Relaxed structures: SrCa2F6

The outermost plane of F on both faces of a (110) film of SrCa2F6 was replaced by H, Cl or Br. The film has 27 atoms in its cell. They relaxed, at the in-plane lattice that an earlier step gave it.

A (110) film of SrCa2F6, about 10 Å thick ({111} on the underlying cubic axes), relaxed in PBE (VASP):
27
Lattice="6.8795 -0.0003 0 -3.4154 5.9718 0 0 0 21.1894" pbc="T T F"
F 5.093 1.09 6.52
F 1.681 2.898 6.515
F -1.582 4.963 6.52
Sr 2.88 4.964 7.245
Ca 2.885 0.995 7.385
Ca -0.568 2.998 7.385
F 0.596 1.027 8.115
F 4.039 2.953 8.192
F 0.558 4.972 8.192
F 2.936 0.99 9.757
F -0.598 3.041 9.757
F 2.856 4.923 9.782
Sr 0.576 0.993 10.595
Ca 4.02 2.986 10.595
Ca 0.596 4.972 10.595
F 5.096 0.996 11.433
F 1.761 3.036 11.408
F -1.665 4.918 11.433
F 4.059 2.986 12.997
F 0.577 5.006 12.997
F 0.557 0.96 13.074
Ca 5.147 0.992 13.804
Ca -1.694 4.961 13.804
Sr 1.737 2.994 13.945
F 2.939 0.896 14.669
F -0.681 2.996 14.669
F 2.936 5.061 14.674

A (110) film of SrCa2F6, about 10 Å thick ({111} on the underlying cubic axes), with H for the outermost F, relaxed in PBE (VASP):
27
Lattice="6.8795 -0.0003 0 -3.4154 5.9718 0 0 0 21.1059" pbc="T T F"
H 5.096 1.091 6.458
H 1.682 2.9 6.453
H -1.583 4.965 6.458
Sr 2.88 4.965 7.196
Ca 2.887 0.996 7.356
Ca -0.568 3.001 7.356
F 0.602 1.037 8.063
F 4.046 2.945 8.14
F 0.548 4.974 8.14
F 2.936 0.993 9.724
F -0.596 3.041 9.724
F 2.854 4.921 9.733
Sr 0.576 0.993 10.553
Ca 4.02 2.986 10.553
Ca 0.597 4.972 10.553
F 5.096 0.994 11.382
F 1.762 3.038 11.373
F -1.667 4.917 11.382
F 0.551 0.95 13.043
F 4.069 2.985 12.966
F 0.571 5.013 12.966
Ca 5.145 0.99 13.749
Ca -1.694 4.958 13.749
Sr 1.737 2.994 13.91
H 2.936 0.896 14.647
H -0.68 2.994 14.647
H 2.935 5.059 14.653

A (110) film of SrCa2F6, about 10 Å thick ({111} on the underlying cubic axes), with Cl for the outermost F, relaxed in PBE (VASP):
27
Lattice="6.8795 -0.0003 0 -3.4154 5.9718 0 0 0 21.1059" pbc="T T F"
Cl 5.092 1.132 5.733
Cl 1.659 2.861 5.729
Cl -1.545 4.982 5.733
Sr 2.882 4.967 7.168
Ca 2.884 0.998 7.316
Ca -0.566 2.999 7.316
F 0.609 1.049 8.072
F 4.054 2.934 8.134
F 0.535 4.976 8.134
F 2.937 0.994 9.721
F -0.595 3.043 9.721
F 2.853 4.918 9.729
Sr 0.576 0.993 10.553
Ca 4.023 2.984 10.553
Ca 0.593 4.974 10.553
F 5.095 0.993 11.385
F 1.764 3.04 11.377
F -1.667 4.916 11.385
F 0.544 0.938 13.034
F 4.082 2.983 12.972
F 0.563 5.024 12.972
Ca 5.148 0.989 13.79
Ca -1.697 4.96 13.79
Sr 1.735 2.991 13.938
Cl 2.94 0.855 15.373
Cl -0.717 2.977 15.373
Cl 2.957 5.098 15.377

A (110) film of SrCa2F6, about 10 Å thick ({111} on the underlying cubic axes), with Br for the outermost F, relaxed in PBE (VASP):
27
Lattice="6.8795 -0.0003 0 -3.4154 5.9718 0 0 0 21.1059" pbc="T T F"
Br 5.103 1.116 5.492
Br 1.669 2.877 5.488
Br -1.565 4.984 5.492
Sr 2.881 4.967 7.189
Ca 2.885 0.999 7.3
Ca -0.565 3 7.3
F 0.616 1.063 8.065
F 4.062 2.922 8.126
F 0.52 4.977 8.126
F 2.937 0.995 9.723
F -0.595 3.043 9.723
F 2.852 4.917 9.734
Sr 0.576 0.993 10.553
Ca 4.031 2.98 10.553
Ca 0.586 4.978 10.553
F 5.095 0.992 11.383
F 1.764 3.042 11.372
F -1.668 4.915 11.383
F 0.536 0.924 13.04
F 4.097 2.982 12.979
F 0.555 5.037 12.979
Ca 5.147 0.988 13.806
Ca -1.697 4.958 13.806
Sr 1.735 2.991 13.916
Br 2.929 0.871 15.614
Br -0.698 2.975 15.614
Br 2.948 5.082 15.618
